Relaxed structures: Mg4Pd3Cu

The Cu and Pd atoms of Mg4Pd3Cu were arranged in different patterns on the sites that they share. All patterns used one cell of 16 atoms with 8 of these sites, and the atoms and the lattice relaxed.

Mg4Pd3Cu (Fmmm), relaxed in r2SCAN:
{"group": "Fmmm", "cell": {"a": 6.256, "b": 6.314, "c": 12.655}, "sites": [["Cu", "4b", 0, 0, 0.5], ["Mg", "16j", 0.25, 0.25, 0.1249], ["Pd", "4a", 0, 0, 0], ["Pd", "8i", 0, 0, 0.2512]]}

Mg4Pd3Cu (Fmmm), relaxed in PBEsol:
{"group": "Fmmm", "cell": {"a": 6.22, "b": 6.285, "c": 12.649}, "sites": [["Cu", "4b", 0, 0, 0.5], ["Mg", "16j", 0.25, 0.25, 0.1249], ["Pd", "4a", 0, 0, 0], ["Pd", "8i", 0, 0, 0.2506]]}

Mg4Pd3Cu (Cmcm), relaxed in PBEsol:
{"group": "Cmcm", "cell": {"a": 6.197, "b": 12.572, "c": 6.352}, "sites": [["Cu", "4c", 0, 0.1241, 0.25], ["Mg", "8d", 0.25, 0.25, 0], ["Mg", "8e", 0.2491, 0.5, 0], ["Pd", "4c", 0, 0.1237, 0.75], ["Pd", "4c", 0, 0.3739, 0.25], ["Pd", "4c", 0, 0.3745, 0.75]]}

Mg4Pd3Cu (Cmmm), relaxed in PBEsol:
{"group": "Cmmm", "cell": {"a": 6.21, "b": 12.522, "c": 6.359}, "sites": [["Cu", "4i", 0, 0.3732, 0], ["Mg", "8m", 0.25, 0.25, 0.2516], ["Mg", "8o", 0.2499, 0.5, 0.248], ["Pd", "4i", 0, 0.1269, 0], ["Pd", "4j", 0, 0.1245, 0.5], ["Pd", "4j", 0, 0.3761, 0.5]]}

Mg4Pd3Cu (Pmmm), relaxed in r2SCAN:
{"group": "Pmmm", "cell": {"a": 3.129, "b": 6.31, "c": 6.327}, "sites": [["Cu", "1e", 0, 0.5, 0], ["Mg", "4v", 0.5, 0.2502, 0.2499], ["Pd", "1a", 0, 0, 0], ["Pd", "1c", 0, 0, 0.5], ["Pd", "1g", 0, 0.5, 0.5]]}

Mg4Pd3Cu (Pmmm), relaxed in PBEsol:
{"group": "Pmmm", "cell": {"a": 3.113, "b": 6.294, "c": 6.308}, "sites": [["Cu", "1e", 0, 0.5, 0], ["Mg", "4v", 0.5, 0.2503, 0.2499], ["Pd", "1a", 0, 0, 0], ["Pd", "1c", 0, 0, 0.5], ["Pd", "1g", 0, 0.5, 0.5]]}
